Crystal record: C26H10N4O4 (P-1)

C26H10N4O4 was built from C26H10N4S4 (P-1) by replacing S by O.

The geometry is from r2SCAN+D3(BJ) (our DFT code, 500 eV cutoff) under symmetry constraints. Single-point runs followed with the hybrid HSE06+D3(BJ) (VASP).

Computing times, on virtual CPUs of a shared AMD EPYC server
Method | k-points | One run
r2SCAN+D3(BJ) (our DFT code) | 3×3×2 | 88 s on 1 CPU
r2SCAN+rVV10 (our DFT code) | 3×3×2 | 74 s on 6 CPUs
HISS+SOC (our DFT code) | 2×2×1 | 2.3 min on 4 CPUs
HSE06+D3(BJ) (VASP) | 2×2×2 | not given
One run is the wall time to compute the 44-atom cell from scratch, at fixed geometry with those k-points, plus any analysis of its bands, orbitals and charges, which differs between methods. Semilocal runs correct the energies, forces and stresses of HSE06+D3(BJ) (VASP) for a coarse k-mesh, and a single run's time leaves them out.

The formation energy's elemental references include diamond-cubic C. The HSE06+D3(BJ) k-mesh is coarse, which can put its gap about 0.1 eV off.

data_C26H10N4O4
_symmetry_space_group_name_H-M 'P-1'
_symmetry_Int_Tables_number 2
_cell_length_a 7.476
_cell_length_b 7.596
_cell_length_c 8.75
_cell_angle_alpha 99.67
_cell_angle_beta 102.61
_cell_angle_gamma 95.83
loop_
_atom_site_label
_atom_site_fract_x
_atom_site_fract_y
_atom_site_fract_z
H1 0.251 0.0313 0.953
H2 0.3052 0.7219 0.0668
H3 0.5513 0.2139 0.6083
H4 0.0702 0.1998 0.5529
H5 0.0202 0.5924 0.2444
C1 0.7058 0.0912 0.0988
C2 0.6749 0.2478 0.0445
C3 0.618 0.3521 0.1687
C4 0.6162 0.254 0.2876
C5 0.558 0.3561 0.4125
C6 0.5291 0.5208 0.3556
C7 0.5284 0.3349 0.5617
C8 0.0533 0.3799 0.3831
C9 0.0394 0.3308 0.5307
C10 0.0121 0.5534 0.3563
C11 0.1079 0.2618 0.2664
C12 0.153 0.0901 0.2867
C13 0.1312 0.3093 0.1221
N1 0.1933 0.9487 0.2986
N2 0.1549 0.3431 0.003
O1 0.6701 0.0914 0.2464
O2 0.5655 0.5164 0.2066

In r2SCAN+D3(BJ) it is unstable against its elements.

Property | Method and value
Band gap (eV) | r2SCAN+D3(BJ) gives 0.43, HSE06+D3(BJ) gives 0.68
Formation energy (eV/atom) | r2SCAN+D3(BJ) gives 0.029
Volume per atom (Å³) | r2SCAN+D3(BJ) gives 10.75

In r2SCAN+D3(BJ) the gap is indirect; the valence edge is mainly C p; the conduction edge is mainly C p and N p. The machine-learned potential SevenNet-0+D3(BJ) has no result, as it relaxes the crystal to another structure.